Trigonal NiSnAs2 from first principles

The starting structure is that of GaSb (F-43m), with Sb replaced by As and Ga replaced by equal parts of Ni and Sn in one ordered arrangement.

Method
PBE: plane-wave DFT (VASP), gave the structure
PET-OMat-S: machine-learned potential, relaxed for itself

Computing times, on virtual CPUs of a shared server
Method | k-points | One run
PBE (VASP) | 11×11×11 | 2.3 min on 1 CPU
PET-OMat-S | n/a | under 1 s on 1 CPU
One run is the wall time to compute the 4-atom cell from scratch, at fixed geometry with those k-points, plus any analysis of its bands, orbitals and charges, which differs between methods.

The density of states is a broadened average over interpolated bands, and can be 20% or more from the value at the Fermi level itself. The properties listed below are for a state with no moment on Ni. The Fermi velocity is from interpolated bands, which at times puts it 10 to 20% too low.

Structure
The crystal is trigonal (R3m). Its primitive cell in extended XYZ format, in Å:
4
Lattice="1.9942 3.454 0 -1.9942 3.454 0 0 -2.3027 6.8234" pbc="T T T"
Ni 0 2.303 3.317
As 0 2.303 5.633
As 0 0 2.843
Sn 0 0 0.148

Properties
Property | PBE | PET-OMat-S
Formation energy (eV/atom) | −0.022 | −0.020
Volume per atom (Å³) | 23.50 | 23.40
Bulk modulus (GPa) | n/a | 66
Density of states at E_F (states/eV per atom) | 0.63 | n/a
Mean Fermi velocity (10⁵ m/s) | 5.1 | n/a

It has no band gap in PBE, and the states at the Fermi level are mainly Ni d and As p.

Stability
At 0 K, PET-OMat-S finds no imaginary vibration in a supercell of 16 atoms.